Relaxed structures: BeHg6Te7

One point defect at a time was put into BeHg6Te7: Te vacancy (site 3 of 3); Te interstitial; Cu interstitial. The perfect cell has 28 atoms. Its lattice was held, and the atoms relaxed.

A neutral Te vacancy (site 3 of 3) in BeHg6Te7 (R3), 28-atom cell, relaxed in r2SCAN:
27
Lattice="6.0077 3.4686 -7.4378 -6.0077 3.4686 -7.4378 0 6.9371 7.4378" pbc="T T T"
Te -0.027 6.858 -10.885
Be 0.267 6.613 -8.511
Hg 4.269 5.389 -8.418
Hg -1.466 8.537 -7.679
Te -0.817 4.689 -7.557
Te 2.348 7.338 -7.518
Hg -0.86 4.563 -4.625
Hg 2.563 7.806 -4.575
Hg -4.918 5.775 -4.404
Hg 1.826 11.72 -4.416
Hg 3.218 2.781 -4.321
Te -3.611 10.581 -4.013
Te 0.422 9.387 -3.869
Te -1.482 1.865 -3.831
Te -2.405 6.738 -3.82
Te 1.816 5.102 -3.635
Hg -3.415 10.946 -1.254
Hg 5.353 8.533 -1.225
Hg -2.728 6.366 -1.079
Hg 0.832 9.416 -1.115
Hg 1.194 4.954 -0.915
Te 0.857 2.394 0.111
Te -4.227 8.494 0.092
Te 3.341 9.881 0.118
Te -0.148 7.056 0.281
Be 0.033 7.001 2.776
Te -0.732 4.708 3.462

A neutral Te vacancy (site 3 of 3) in BeHg6Te7 (R3), 28-atom cell, relaxed in PBEsol:
27
Lattice="5.9578 3.4397 -7.3531 -5.9578 3.4397 -7.3531 0 6.8795 7.3531" pbc="T T T"
Te 0.014 6.848 -10.764
Hg -3.373 4.012 -8.572
Be 0.225 6.584 -8.392
Hg 4.221 5.389 -8.348
Hg -1.659 8.107 -7.569
Te -0.788 4.617 -7.466
Te 2.321 7.309 -7.444
Hg -0.869 4.533 -4.565
Hg 2.478 7.646 -4.551
Hg -4.919 5.864 -4.354
Hg 1.771 11.625 -4.382
Hg 3.317 2.735 -4.312
Te -3.564 10.485 -3.956
Te -1.489 1.856 -3.806
Te -2.363 6.728 -3.785
Te 0.397 9.297 -3.818
Te 1.806 5.006 -3.614
Hg 5.339 8.534 -1.208
Hg -2.656 6.345 -1.054
Hg 0.833 9.31 -1.092
Hg 1.298 4.925 -0.887
Te 0.838 2.383 0.115
Te -4.161 8.449 0.094
Te 3.316 9.841 0.12
Te -0.116 6.983 0.284
Be 0.042 6.959 2.759
Te -0.771 4.701 3.422

A neutral Te interstitial in BeHg6Te7 (R3), 28-atom cell, relaxed in r2SCAN:
29
Lattice="6.0077 3.4686 -7.4378 -6.0077 3.4686 -7.4378 0 6.9371 7.4378" pbc="T T T"
Te 0.082 7.015 -10.946
Hg 4.132 5.413 -8.578
Be 0.108 6.943 -8.496
Te 2.427 7.555 -8.063
Te -0.974 4.815 -7.804
Te -1.228 8.784 -7.584
Hg 2.6 8.192 -5.403
Hg -0.77 4.454 -4.982
Hg 1.812 12.056 -4.852
Te 2.032 5.12 -4.844
Hg -1.421 8.845 -4.75
Hg 3.545 2.791 -4.404
Hg -4.977 6.101 -4.364
Te -1.465 1.927 -3.935
Te -3.592 10.727 -3.926
Te -2.316 6.452 -3.613
Te 1.006 9.63 -3.621
Te 1.39 6.159 -2.346
Hg 3.805 7.613 -1.803
Hg -3.637 10.731 -1.109
Hg -2.344 7.035 -0.732
Hg 2.308 4.203 -0.514
Hg 0.925 9.766 -0.462
Te -4.662 8.337 -0.151
Te 3.666 9.787 -0.026
Te 0.693 2.207 0.209
Te 0.146 7.152 0.381
Be 0.053 7.085 2.811
Te -0.788 4.814 3.306

A neutral Te interstitial in BeHg6Te7 (R3), 28-atom cell, relaxed in PBEsol:
29
Lattice="5.9578 3.4397 -7.3531 -5.9578 3.4397 -7.3531 0 6.8795 7.3531" pbc="T T T"
Te 0.095 6.939 -10.814
Hg 4.13 5.412 -8.502
Be 0.085 6.892 -8.389
Te 2.392 7.506 -7.976
Te -0.991 4.797 -7.693
Te -1.227 8.726 -7.49
Hg 2.668 8.059 -5.309
Hg -0.725 4.404 -4.902
Te 2.03 5.097 -4.814
Hg 1.785 11.911 -4.777
Hg -1.457 8.804 -4.678
Hg 3.543 2.782 -4.405
Hg -4.899 6.013 -4.325
Te -1.454 1.892 -3.916
Te -3.553 10.655 -3.878
Te -2.265 6.388 -3.561
Te 1.001 9.498 -3.576
Te 1.358 6.166 -2.312
Hg 3.799 7.555 -1.735
Hg -3.581 10.631 -1.075
Hg -2.397 6.908 -0.718
Hg 2.249 4.202 -0.53
Hg 0.887 9.695 -0.548
Te -4.675 8.276 -0.144
Te 3.607 9.752 -0.026
Te 0.686 2.182 0.21
Te 0.107 7.117 0.354
Be 0.072 7.012 2.774
Te -0.736 4.762 3.3

A neutral Cu interstitial in BeHg6Te7 (R3), 28-atom cell, relaxed in r2SCAN:
29
Lattice="6.0077 3.4686 -7.4378 -6.0077 3.4686 -7.4378 0 6.9371 7.4378" pbc="T T T"
Te 0.069 7.077 -10.922
Hg -3.468 4.16 -8.66
Hg -0.72 11.46 -8.604
Be 0.008 7.009 -8.481
Te 2.337 7.349 -7.755
Te -1.471 8.831 -7.751
Te -0.831 4.819 -7.744
Hg 2.625 7.696 -5.003
Hg -1.538 8.844 -4.963
Hg -0.852 4.637 -4.939
Hg 1.555 11.977 -4.761
Hg 3.613 3.137 -4.679
Hg -5.146 6.107 -4.663
Cu 0.992 2.692 -4.159
Te 1.745 5.156 -3.72
Te -2.527 6.507 -3.712
Te 0.875 9.481 -3.672
Hg -1.747 1.934 -1.219
Hg 1.76 5.02 -0.878
Hg -2.517 6.416 -0.863
Hg 0.801 9.489 -0.807
Te -4.19 8.568 -0.093
Te 0.771 2.533 -0.039
Te 3.491 9.894 -0.046
Te 0.027 6.982 0.242
Be 0.033 7.014 2.694
Te 2.369 7.376 3.414
Te -1.51 8.812 3.408
Te -0.806 4.819 3.467

A neutral Cu interstitial in BeHg6Te7 (R3), 28-atom cell, relaxed in PBEsol:
29
Lattice="5.9578 3.4397 -7.3531 -5.9578 3.4397 -7.3531 0 6.8795 7.3531" pbc="T T T"
Te 0.069 7.017 -10.8
Hg -3.421 4.124 -8.531
Hg -0.724 11.371 -8.515
Be 0.01 6.958 -8.381
Te -0.813 4.783 -7.652
Te 2.318 7.311 -7.666
Te -1.463 8.767 -7.678
Hg -0.847 4.572 -4.867
Hg 2.604 7.587 -4.921
Hg -1.545 8.78 -4.909
Hg 1.554 11.873 -4.696
Hg 3.577 3.065 -4.612
Hg -5.111 6.052 -4.611
Cu 0.964 2.622 -4.159
Te -1.525 1.859 -3.972
Te 1.735 5.088 -3.688
Te -2.506 6.449 -3.68
Te 0.865 9.39 -3.642
Hg -1.738 1.947 -1.175
Hg 1.74 5.001 -0.871
Hg -2.492 6.385 -0.863
Hg 0.809 9.422 -0.816
Te -4.164 8.501 -0.096
Te 0.772 2.524 -0.048
Te 3.468 9.82 -0.047
Te 0.028 6.945 0.24
Be 0.042 6.986 2.671
Te -0.793 4.792 3.414
Te 2.369 7.296 3.388
